Relaxed structures from a DFT study of Zr on Al's site in AlN (P63mc)

They can include metastable forms, forms that only their symmetry keeps from distorting, and reference structures, such as a clean host or a free molecule. Many lattices were held, and may come from another functional.

A supercell with the defect (35 Al, 36 N and 1 Zr atoms, charge +1), relaxed in r2SCAN:
72
Lattice="9.3154 0 0 4.6577 8.0673 0 0 0 9.952" pbc="T T T"
Al 3.156 1.794 0.015
Al 6.16 1.794 0.015
Al 4.658 4.482 0.006
Al 7.737 4.526 0.015
Al 10.894 4.526 0.015
Al 6.235 7.127 0.015
Al 12.396 7.127 0.015
Al 9.316 7.171 0.004
N 3.098 1.788 1.909
N 6.212 1.788 1.909
N 4.655 4.48 1.899
N 7.765 4.477 1.909
N 10.861 4.477 1.909
N 6.208 7.174 1.909
N 9.313 7.169 1.9
N 12.418 7.174 1.909
N 9.313 1.791 2.014
Al 4.657 0.89 2.5
Al 3.109 3.587 2.498
Al 6.206 3.587 2.498
Al 4.657 6.27 2.498
Al 7.768 6.277 2.499
Al 10.863 6.277 2.499
Al 1.58 0.88 2.552
Al 7.735 0.88 2.552
Al 9.315 3.617 2.552
N 1.558 0.897 4.435
N 4.66 0.896 4.389
N 7.762 0.897 4.435
N 3.11 3.589 4.389
N 6.21 3.589 4.389
N 9.318 3.591 4.435
N 4.66 6.274 4.389
N 7.767 6.278 4.389
N 10.868 6.278 4.389
Al 3.119 1.801 4.983
Al 6.196 1.801 4.983
Al 9.316 1.793 5.01
Al 4.658 4.482 4.985
Al 7.749 4.49 4.982
Al 10.882 4.49 4.982
Al 6.211 7.155 4.983
Al 9.316 7.171 4.983
Al 12.42 7.155 4.983
N 3.117 1.8 6.871
N 6.193 1.8 6.871
N 4.655 4.48 6.886
N 7.745 4.488 6.871
N 10.881 4.488 6.871
N 6.207 7.152 6.871
N 9.313 7.169 6.882
N 12.418 7.152 6.871
N 9.313 1.791 6.958
Al 1.597 0.87 7.411
Al 7.718 0.87 7.411
Al 9.315 3.637 7.41
Al 4.657 0.895 7.466
Al 3.108 3.587 7.466
Al 6.207 3.587 7.466
Al 4.657 6.271 7.466
Al 7.764 6.275 7.465
Al 10.867 6.275 7.465
N 1.686 0.823 9.313
N 7.634 0.823 9.313
N 9.318 3.739 9.313
N 4.66 0.893 9.363
N 3.101 3.584 9.373
N 6.219 3.584 9.373
N 4.66 6.284 9.373
N 7.77 6.28 9.363
N 10.865 6.28 9.363
Zr 9.315 1.793 9.897

A supercell with the defect (95 Al, 96 N and 1 Zr atoms, charge +1), relaxed in r2SCAN:
192
Lattice="12.4205 0 0 6.2102 10.7565 0 0 0 14.928" pbc="T T T"
Al 3.174 1.793 0.012
Al 6.21 1.795 0.011
Al 9.246 1.793 0.012
Al 4.664 4.485 0.007
Al 7.757 4.485 0.007
Al 10.834 4.542 0.012
Al 14.008 4.541 0.012
Al 6.21 7.165 0.007
Al 9.314 7.17 0.01
Al 12.42 7.18 0.006
Al 15.527 7.17 0.011
Al 7.798 9.801 0.012
Al 17.043 9.8 0.012
Al 10.876 9.855 0.006
Al 13.965 9.855 0.006
N 3.104 1.791 1.906
N 6.21 1.794 1.908
N 9.315 1.791 1.906
N 4.656 4.481 1.905
N 7.764 4.481 1.905
N 10.869 4.482 1.906
N 13.971 4.482 1.906
N 6.21 7.173 1.905
N 9.314 7.17 1.908
N 12.42 7.169 1.905
N 15.526 7.17 1.908
N 7.763 9.861 1.905
N 10.866 9.86 1.905
N 13.973 9.86 1.905
N 17.077 9.861 1.906
N 12.42 1.792 1.997
Al 1.584 0.878 2.543
Al 4.664 0.893 2.504
Al 7.756 0.893 2.504
Al 10.836 0.878 2.544
Al 3.108 3.587 2.505
Al 6.21 3.587 2.499
Al 9.312 3.587 2.505
Al 12.421 3.622 2.543
Al 4.659 6.274 2.499
Al 7.762 6.274 2.499
Al 10.867 6.282 2.504
Al 13.974 6.282 2.504
Al 6.21 8.96 2.505
Al 9.321 8.96 2.504
Al 12.42 8.964 2.497
Al 15.52 8.959 2.504
N 1.558 0.894 4.42
N 4.657 0.898 4.398
N 7.764 0.898 4.398
N 10.863 0.894 4.42
N 3.103 3.585 4.4
N 6.211 3.586 4.394
N 9.318 3.585 4.4
N 12.421 3.592 4.42
N 4.659 6.275 4.394
N 7.763 6.275 4.394
N 10.868 6.274 4.398
N 13.974 6.274 4.398
N 6.211 8.967 4.4
N 9.315 8.965 4.398
N 12.421 8.964 4.393
N 15.527 8.965 4.398
Al 3.111 1.794 5.002
Al 6.21 1.795 4.987
Al 9.31 1.794 5.003
Al 12.42 1.793 5.001
Al 4.659 4.483 4.986
Al 7.761 4.483 4.986
Al 10.864 4.486 5.003
Al 13.977 4.486 5.003
Al 6.21 7.169 4.986
Al 9.314 7.17 4.987
Al 12.42 7.173 4.987
Al 15.527 7.17 4.987
Al 7.764 9.854 5.003
Al 10.869 9.859 4.987
Al 13.972 9.859 4.987
Al 17.077 9.854 5.003
N 3.104 1.792 6.896
N 6.21 1.793 6.882
N 9.315 1.792 6.896
N 12.42 1.792 6.898
N 4.658 4.482 6.882
N 7.762 4.482 6.882
N 10.868 4.481 6.897
N 13.972 4.481 6.897
N 6.21 7.17 6.882
N 9.314 7.17 6.882
N 12.42 7.171 6.882
N 15.526 7.17 6.882
N 7.762 9.86 6.897
N 10.868 9.859 6.882
N 13.972 9.859 6.882
N 17.078 9.86 6.897
Al 1.552 0.897 7.486
Al 4.661 0.894 7.472
Al 7.759 0.894 7.472
Al 10.869 0.897 7.486
Al 3.11 3.588 7.474
Al 6.21 3.586 7.471
Al 9.311 3.588 7.474
Al 12.42 3.584 7.486
Al 4.658 6.274 7.471
Al 7.762 6.274 7.471
Al 10.868 6.279 7.472
Al 13.973 6.279 7.472
Al 6.21 8.959 7.475
Al 9.319 8.962 7.472
Al 12.42 8.964 7.472
Al 15.522 8.962 7.472
N 1.55 0.899 9.395
N 4.661 0.894 9.367
N 7.76 0.894 9.367
N 10.872 0.899 9.395
N 3.111 3.589 9.369
N 6.211 3.587 9.369
N 9.311 3.589 9.369
N 12.421 3.582 9.395
N 4.659 6.275 9.369
N 7.763 6.275 9.37
N 10.869 6.279 9.368
N 13.973 6.279 9.367
N 6.211 8.959 9.369
N 9.32 8.963 9.368
N 12.421 8.964 9.37
N 15.522 8.962 9.367
Al 3.118 1.798 9.946
Al 9.303 1.798 9.946
Al 10.857 4.49 9.946
Al 13.984 4.49 9.946
Al 7.765 9.847 9.946
Al 17.076 9.847 9.946
Al 6.21 1.794 9.953
Al 12.42 1.793 9.981
Al 4.661 4.484 9.958
Al 7.759 4.484 9.958
Al 6.21 7.167 9.958
Al 9.314 7.17 9.954
Al 12.42 7.173 9.956
Al 15.527 7.17 9.953
Al 10.87 9.859 9.955
Al 13.971 9.859 9.955
N 3.123 1.8 11.843
N 9.297 1.8 11.843
N 10.852 4.493 11.844
N 13.988 4.493 11.843
N 7.765 9.841 11.844
N 17.075 9.84 11.843
N 6.21 1.796 11.851
N 12.42 1.792 11.941
N 4.66 4.483 11.859
N 7.76 4.483 11.859
N 6.21 7.168 11.859
N 9.312 7.169 11.851
N 12.42 7.171 11.856
N 15.528 7.169 11.851
N 10.868 9.86 11.856
N 13.972 9.859 11.856
Al 1.604 0.867 12.386
Al 4.67 0.895 12.439
Al 7.75 0.895 12.439
Al 10.816 0.867 12.385
Al 3.111 3.589 12.437
Al 6.21 3.586 12.443
Al 9.309 3.589 12.437
Al 12.421 3.645 12.386
Al 4.658 6.275 12.443
Al 7.763 6.275 12.443
Al 10.864 6.286 12.439
Al 13.978 6.286 12.439
Al 6.21 8.957 12.437
Al 9.323 8.954 12.439
Al 12.42 8.964 12.444
Al 15.518 8.954 12.439
N 1.694 0.816 14.291
N 10.727 0.815 14.29
N 4.684 0.89 14.339
N 7.736 0.89 14.339
N 3.1 3.583 14.346
N 6.211 3.585 14.345
N 9.322 3.582 14.346
N 12.422 3.748 14.291
N 4.658 6.276 14.346
N 7.764 6.276 14.345
N 10.86 6.3 14.339
N 13.981 6.301 14.339
N 9.334 8.944 14.339
N 15.507 8.944 14.339
N 6.211 8.971 14.346
N 12.421 8.964 14.342
Zr 12.419 1.792 14.857

A supercell with the defect (35 Al, 36 N and 1 Zr atoms, charge +1), relaxed in HSE06 with r2SCAN's correction to the forces for the k-mesh:
72
Lattice="9.3133 0 0 4.6567 8.0656 0 0 0 9.9491" pbc="T T T"
Al 3.156 1.793 0.015
Al 6.158 1.793 0.015
Al 4.657 4.481 0.006
Al 7.735 4.525 0.015
Al 10.892 4.525 0.015
Al 6.234 7.125 0.015
Al 12.393 7.125 0.015
Al 9.314 7.17 0.004
N 3.098 1.788 1.909
N 6.211 1.788 1.909
N 4.654 4.479 1.898
N 7.763 4.476 1.909
N 10.859 4.476 1.909
N 6.206 7.172 1.909
N 9.311 7.167 1.9
N 12.415 7.172 1.909
N 9.311 1.79 2.005
Al 4.656 0.89 2.499
Al 3.108 3.587 2.497
Al 6.205 3.587 2.497
Al 4.656 6.269 2.497
Al 7.766 6.276 2.499
Al 10.86 6.276 2.499
Al 1.58 0.88 2.55
Al 7.733 0.88 2.55
Al 9.313 3.616 2.55
N 1.557 0.897 4.434
N 4.659 0.896 4.388
N 7.761 0.897 4.434
N 3.11 3.589 4.388
N 6.209 3.589 4.388
N 9.316 3.59 4.434
N 4.659 6.272 4.388
N 7.766 6.277 4.388
N 10.866 6.277 4.388
Al 3.119 1.801 4.981
Al 6.195 1.801 4.981
Al 9.314 1.793 5.008
Al 4.657 4.481 4.983
Al 7.747 4.489 4.981
Al 10.88 4.489 4.981
Al 6.209 7.153 4.981
Al 9.314 7.17 4.981
Al 12.418 7.154 4.981
N 3.116 1.799 6.869
N 6.192 1.799 6.869
N 4.654 4.479 6.885
N 7.744 4.487 6.869
N 10.878 4.487 6.869
N 6.206 7.15 6.869
N 9.311 7.167 6.88
N 12.416 7.15 6.869
N 9.311 1.79 6.956
Al 1.597 0.87 7.408
Al 7.716 0.87 7.408
Al 9.313 3.637 7.408
Al 4.656 0.895 7.463
Al 3.107 3.586 7.465
Al 6.205 3.586 7.465
Al 4.656 6.269 7.465
Al 7.762 6.274 7.463
Al 10.864 6.274 7.463
N 1.681 0.825 9.313
N 7.637 0.825 9.313
N 9.316 3.733 9.313
N 4.659 0.892 9.361
N 3.1 3.583 9.371
N 6.218 3.583 9.371
N 4.659 6.283 9.371
N 7.769 6.278 9.361
N 10.863 6.278 9.361
Zr 9.313 1.792 9.892

A supercell with the defect (35 Al, 36 N and 1 Zr atoms, charge +1), relaxed in PBEsol with r2SCAN's correction to the forces for the k-mesh:
72
Lattice="9.3391 0 0 4.6695 8.0879 0 0 0 9.9644" pbc="T T T"
Al 3.162 1.8 0.015
Al 6.177 1.8 0.015
Al 4.67 4.494 0.005
Al 7.756 4.535 0.015
Al 10.922 4.535 0.015
Al 6.249 7.146 0.015
Al 12.43 7.146 0.015
Al 9.339 7.189 0.003
N 3.106 1.793 1.913
N 6.227 1.793 1.913
N 4.667 4.491 1.902
N 7.784 4.488 1.913
N 10.889 4.488 1.913
N 6.223 7.191 1.913
N 9.336 7.187 1.903
N 12.45 7.191 1.913
N 9.336 1.795 2.006
Al 4.669 0.892 2.502
Al 3.117 3.597 2.501
Al 6.222 3.597 2.501
Al 4.669 6.286 2.501
Al 7.787 6.293 2.502
Al 10.89 6.293 2.502
Al 1.584 0.882 2.552
Al 7.755 0.882 2.552
Al 9.339 3.626 2.552
N 1.562 0.9 4.441
N 4.672 0.898 4.395
N 7.783 0.9 4.441
N 3.119 3.599 4.396
N 6.226 3.599 4.396
N 9.342 3.6 4.441
N 4.672 6.29 4.396
N 7.788 6.294 4.395
N 10.896 6.294 4.395
Al 3.127 1.806 4.987
Al 6.212 1.806 4.987
Al 9.339 1.798 5.015
Al 4.67 4.494 4.991
Al 7.769 4.502 4.988
Al 10.91 4.502 4.987
Al 6.226 7.173 4.987
Al 9.339 7.19 4.989
Al 12.452 7.173 4.987
N 3.125 1.804 6.881
N 6.209 1.804 6.881
N 4.667 4.491 6.896
N 7.765 4.499 6.881
N 10.908 4.499 6.881
N 6.222 7.17 6.881
N 9.336 7.187 6.892
N 12.45 7.17 6.881
N 9.336 1.795 6.966
Al 1.6 0.873 7.418
Al 7.739 0.873 7.418
Al 9.339 3.644 7.419
Al 4.669 0.897 7.474
Al 3.116 3.596 7.476
Al 6.222 3.596 7.476
Al 4.669 6.287 7.475
Al 7.783 6.291 7.474
Al 10.894 6.291 7.474
N 1.685 0.829 9.327
N 7.659 0.828 9.327
N 9.342 3.742 9.328
N 4.672 0.895 9.376
N 3.11 3.594 9.386
N 6.235 3.594 9.386
N 4.672 6.3 9.386
N 7.791 6.296 9.376
N 10.893 6.296 9.376
Zr 9.339 1.797 9.908
